Trigonal Sn3CuPd2 from first principles

This crystal was derived from SnCu (P63/mmc) by replacing 66.7% of the Cu by Ag in an ordered pattern, then replacing Ag by Pd.

How was it computed?
Structure relaxed by r2SCAN in our DFT code. Relaxed separately: PBEsol (our DFT code) and the machine-learned potential SevenNet-l3i5.

Computing times, on virtual CPUs of a shared AMD EPYC server
Method | k-points | One run
r2SCAN (our DFT code) | 5×5×5 | 74 s on 1 CPU
PBEsol (our DFT code) | 5×5×5 | 34 s on 1 CPU
rMS-RPBEl (VASP) | 5×5×5 | not given
MS2 (VASP) | 5×5×5 | not given
SevenNet-l3i5 | n/a | under 1 s on 1 CPU
One run is the wall time to compute the 12-atom cell from scratch, at fixed geometry with those k-points, plus any analysis of its bands, orbitals and charges, which differs between methods.

r2SCAN: This metal's shear constants change too much with the k-mesh or smearing to give. The density of states is a broadened average over interpolated bands, and can be 20% or more from the value at the Fermi level itself.

What does the calculation predict?
Property | r2SCAN | PBEsol | SevenNet-l3i5
Formation energy (eV/atom) | −0.325 | −0.388 | −0.347
Volume per atom (Å³) | 19.69 | 19.33 | 20.30
Bulk modulus (GPa) | 109 | 113 | 91
Density of states within 0.4 eV of E_F (states/eV per atom) | 0.42 | 0.44 | n/a
Highest phonon at Γ (cm⁻¹) | n/a | 229 | 206

It has no band gap in r2SCAN, and the states at the Fermi level are mainly Sn p and Pd d.

What is known of its stability?
At 0 K, PBEsol finds no imaginary vibration at the zone centre.

Where are the atoms?
data_Sn3CuPd2
_symmetry_space_group_name_H-M 'R-3c'
_symmetry_Int_Tables_number 167
_cell_length_a 7.126
_cell_length_b 7.126
_cell_length_c 16.12
_cell_angle_alpha 90
_cell_angle_beta 90
_cell_angle_gamma 120
loop_
_atom_site_label
_atom_site_fract_x
_atom_site_fract_y
_atom_site_fract_z
Cu1 0 0 0
Pd1 0 0 0.1627
Sn1 0 0.669 0.25